Relaxed structures: BaMg2AuAg

Films of BaMg2AuAg with (100) faces were cut to different thicknesses. Each has the bulk's composition, and bare surfaces. The in-plane lattice was held at the bulk's, and all atoms relaxed.

BaMg2AuAg (I4mm), relaxed in PBEsol:
{"group": "I4mm", "cell": {"a": 4.453, "c": 12.608}, "sites": [["Ag", "2a", 0, 0, 0.6156], ["Au", "2a", 0, 0, 0.3869], ["Ba", "2a", 0, 0, 0.9997], ["Mg", "4b", 0, 0.5, 0.255]]}

BaMg2AuAg (I4mm), relaxed in r2SCAN+SOC:
{"group": "I4mm", "cell": {"a": 4.498, "c": 12.708}, "sites": [["Ag", "2a", 0, 0, 0.6165], ["Au", "2a", 0, 0, 0.3835], ["Ba", "2a", 0, 0, 0.9998], ["Mg", "4b", 0, 0.5, 0.2563]]}

The (100) surface of BaMg2AuAg (I4mm), 4.5 Å film, relaxed in r2SCAN:
10
Lattice="4.4973 0 0 0 12.7827 0 0 0 15.2263" pbc="T T F"
Ba 2.249 6.227 6.26
Mg 0 9.849 6.357
Ag 2.249 11.461 6.704
Mg 0 2.861 6.775
Au 2.249 1.402 7.186
Au 0 7.793 8.041
Ag 0 5.07 8.522
Mg 2.249 9.252 8.451
Mg 2.249 3.457 8.87
Ba 0 12.619 8.967

The (100) surface of BaMg2AuAg (I4mm), 4.5 Å film, relaxed in PBEsol:
10
Lattice="4.4525 0 0 0 12.6074 0 0 0 15.2263" pbc="T T F"
Ba 2.226 6.139 6.319
Mg 0 9.7 6.325
Mg 0 2.85 6.75
Ag 2.226 11.3 6.677
Au 2.226 1.376 7.165
Au 0 7.68 8.062
Ag 0 4.996 8.549
Mg 2.226 9.153 8.477
Mg 2.226 3.396 8.901
Ba 0 12.442 8.907

The (100) surface of BaMg2AuAg (I4mm), 4.5 Å film, relaxed in r2SCAN+SOC:
10
Lattice="4.4985 0 0 0 12.7078 0 0 0 15.2263" pbc="T T F"
Ba 2.249 6.161 6.243
Mg 0 9.81 6.319
Ag 2.249 11.416 6.686
Mg 0 2.823 6.814
Au 2.249 1.402 7.247
Au 0 7.756 7.98
Mg 2.249 9.177 8.413
Ag 0 5.062 8.54
Mg 2.249 3.456 8.907
Ba 0 12.515 8.983

The (100) surface of BaMg2AuAg (I4mm), 6.7 Å film, relaxed in r2SCAN:
15
Lattice="4.4973 0 0 0 12.7827 0 0 0 17.4526" pbc="T T F"
Mg 0 3.036 6.476
Ba 2.249 6.396 6.57
Mg 0 9.581 6.558
Ag 2.249 11.351 6.556
Au 2.249 1.439 6.674
Mg 2.249 3.19 8.726
Ag 0 4.871 8.726
Au 0 7.836 8.726
Mg 2.249 9.51 8.726
Ba 0 12.777 8.726
Au 2.249 1.439 10.779
Ba 2.249 6.396 10.883
Mg 0 9.581 10.895
Ag 2.249 11.351 10.897
Mg 0 3.036 10.977

The (100) surface of BaMg2AuAg (I4mm), 6.7 Å film, relaxed in PBEsol:
15
Lattice="4.4525 0 0 0 12.6074 0 0 0 17.4526" pbc="T T F"
Mg 0 2.998 6.486
Ba 2.226 6.313 6.612
Mg 0 9.459 6.552
Ag 2.226 11.2 6.575
Au 2.226 1.393 6.685
Ba 0 -0.001 8.726
Mg 2.226 3.15 8.726
Ag 0 4.819 8.726
Au 0 7.707 8.726
Mg 2.226 9.389 8.726
Au 2.226 1.393 10.768
Ba 2.226 6.313 10.841
Mg 0 9.459 10.901
Ag 2.226 11.2 10.877
Mg 0 2.998 10.967

The (100) surface of BaMg2AuAg (I4mm), 6.7 Å film, relaxed in r2SCAN+SOC:
15
Lattice="4.4985 0 0 0 12.7078 0 0 0 17.4526" pbc="T T F"
Mg 0 2.995 6.483
Ag 2.249 11.292 6.547
Ba 2.249 6.362 6.575
Mg 0 9.531 6.572
Au 2.249 1.434 6.675
Mg 2.249 3.167 8.726
Ag 0 4.85 8.726
Au 0 7.797 8.726
Mg 2.249 9.446 8.726
Ba 0 12.705 8.726
Au 2.249 1.434 10.777
Ba 2.249 6.362 10.877
Mg 0 9.531 10.88
Ag 2.249 11.292 10.905
Mg 0 2.995 10.969

The (100) surface of BaMg2AuAg (I4mm), 8.9 Å film, relaxed in r2SCAN:
20
Lattice="4.4973 0 0 0 12.7827 0 0 0 19.6789" pbc="T T F"
Mg 0 2.946 6.501
Ba 2.249 6.361 6.454
Mg 0 9.687 6.475
Ag 2.249 11.408 6.54
Au 2.249 1.409 6.734
Au 0 7.88 8.525
Ag 0 4.853 8.597
Mg 2.249 9.527 8.654
Mg 2.249 3.132 8.807
Ba 0 0.004 8.865
Ba 2.249 6.396 10.814
Mg 0 9.523 10.872
Mg 0 3.136 11.025
Ag 2.249 11.245 11.082
Au 2.249 1.489 11.154
Au 0 7.8 12.945
Ag 0 5.017 13.139
Mg 2.249 3.296 13.204
Mg 2.249 9.338 13.178
Ba 0 12.752 13.225

The (100) surface of BaMg2AuAg (I4mm), 8.9 Å film, relaxed in PBEsol:
20
Lattice="4.4525 0 0 0 12.6074 0 0 0 19.6789" pbc="T T F"
Mg 0 2.926 6.509
Ba 2.226 6.282 6.519
Mg 0 9.543 6.482
Ag 2.226 11.24 6.556
Au 2.226 1.372 6.729
Ag 0 4.812 8.625
Au 0 7.738 8.559
Mg 2.226 9.411 8.679
Ba 0 0.008 8.839
Mg 2.226 3.091 8.805
Ba 2.226 6.312 10.84
Mg 0 9.395 10.874
Mg 0 3.108 10.999
Au 2.226 1.435 11.12
Ag 2.226 11.116 11.054
Au 0 7.676 12.95
Ag 0 4.936 13.123
Mg 2.226 3.239 13.197
Mg 2.226 9.23 13.17
Ba 0 12.585 13.16

The (100) surface of BaMg2AuAg (I4mm), 8.9 Å film, relaxed in r2SCAN+SOC:
20
Lattice="4.4985 0 0 0 12.7078 0 0 0 19.6789" pbc="T T F"
Mg 0 2.915 6.515
Ba 2.249 6.319 6.462
Mg 0 9.636 6.483
Ag 2.249 11.351 6.532
Au 2.249 1.411 6.748
Au 0 7.835 8.514
Ag 0 4.832 8.608
Mg 2.249 9.46 8.647
Mg 2.249 3.105 8.827
Ba 0 0.008 8.862
Ba 2.249 6.362 10.816
Mg 0 9.459 10.851
Mg 0 3.106 11.032
Ag 2.249 11.186 11.071
Au 2.249 1.481 11.165
Au 0 7.764 12.931
Ag 0 4.998 13.147
Mg 2.249 3.283 13.196
Mg 2.249 9.269 13.164
Ba 0 12.673 13.217
